C6H7NTe3 (P21/m)

This crystal was built from C6H7NO3 (P21/m) by replacing O by Te.

Method
HSE06+D3: hybrid DFT (VASP), gave the structure
r2SCAN+D3(BJ): meta-GGA DFT (our DFT code), relaxed for itself

Computing times, on virtual CPUs of a shared AMD EPYC server
Method | k-points | One run
HSE06+D3 (VASP) | 3×3×2 | not given
r2SCAN+D3(BJ) (our DFT code) | 4×3×2 | 77 s on 1 CPU
r2SCAN (our DFT code) | 4×3×2 | 33 s on 2 CPUs
HISS (our DFT code) | 3×3×2 | 65 s on 6 CPUs
One run is the wall time to compute the 34-atom cell from scratch, at fixed geometry with those k-points, plus any analysis of its bands, orbitals and charges, which differs between methods. Semilocal runs correct the energies, forces and stresses of HSE06+D3 (VASP) and HISS (our DFT code) for a coarse k-mesh, and a single run's time leaves them out.

An atom moved by 2.1 Å as the cell relaxed, so its bonds may not be those that it was built with. A machine-learned potential finds that this structure, once disturbed, distorts and gains at least 25 meV per atom. Spin-orbit coupling is left out of the properties listed below, though the crystal holds Te. The formation energy's elemental references include diamond-cubic C. HSE06+D3 (VASP): In tests on layered crystals, this functional mostly had a layer's own lattice within 1%, but put the layers 2 to 3% too far apart. The HSE06+D3 k-mesh is coarse, which can put its gap about 0.05 eV off.

Structure
The crystal is monoclinic, P21/m (No. 11), with a = 7.200 Å, b = 7.389 Å, c = 9.918 Å, β = 93.4°. Its sites are H 2e (0.066, 3/4, 0.383), 2e (0.882, 1/4, 0.228), 4f (0.019, 0.130, 0.352), 2e (0.259, 1/4, 0.090), 4f (0.474, 0.130, 0.081); C 2e (0.771, 1/4, 0.421), 2e (0.204, 3/4, 0.434), 2e (0.361, 3/4, 0.362), 2e (0.067, 3/4, 0.667), 2e (0.375, 3/4, 0.218), 2e (0.397, 1/4, 0.049); N 2e (0.603, 1/4, 0.362); Te 2e (0.413, 1/4, 0.498), 2e (0.153, 3/4, 0.084), 2e (0.351, 1/4, 0.836).

Stability
At 0 K, rVV10 in our DFT code finds it unstable, with imaginary vibration at the zone centre (down to 38i cm⁻¹). In r2SCAN+D3(BJ) it is unstable against its elements.

Properties
Method | Band gap (eV) | Formation energy (eV/atom) | Volume per atom (Å³) | Harmonic-mean electron mass (m_e)
HSE06+D3 | 0.87 | n/a | 15.49 | 1.364
r2SCAN+D3(BJ) | 0.28 | 0.177 | 14.70 | n/a

In HSE06+D3 the conduction edge is mainly C p and Te p. SG4 in the program VASP disagrees on the harmonic-mean electron mass, giving 2.135 m_e. r2SCAN in our DFT code disagrees on the harmonic-mean electron mass, giving 1.835 m_e. The machine-learned potential MACE-MPA-0+D3(BJ) has no result, as it relaxes the crystal to another structure.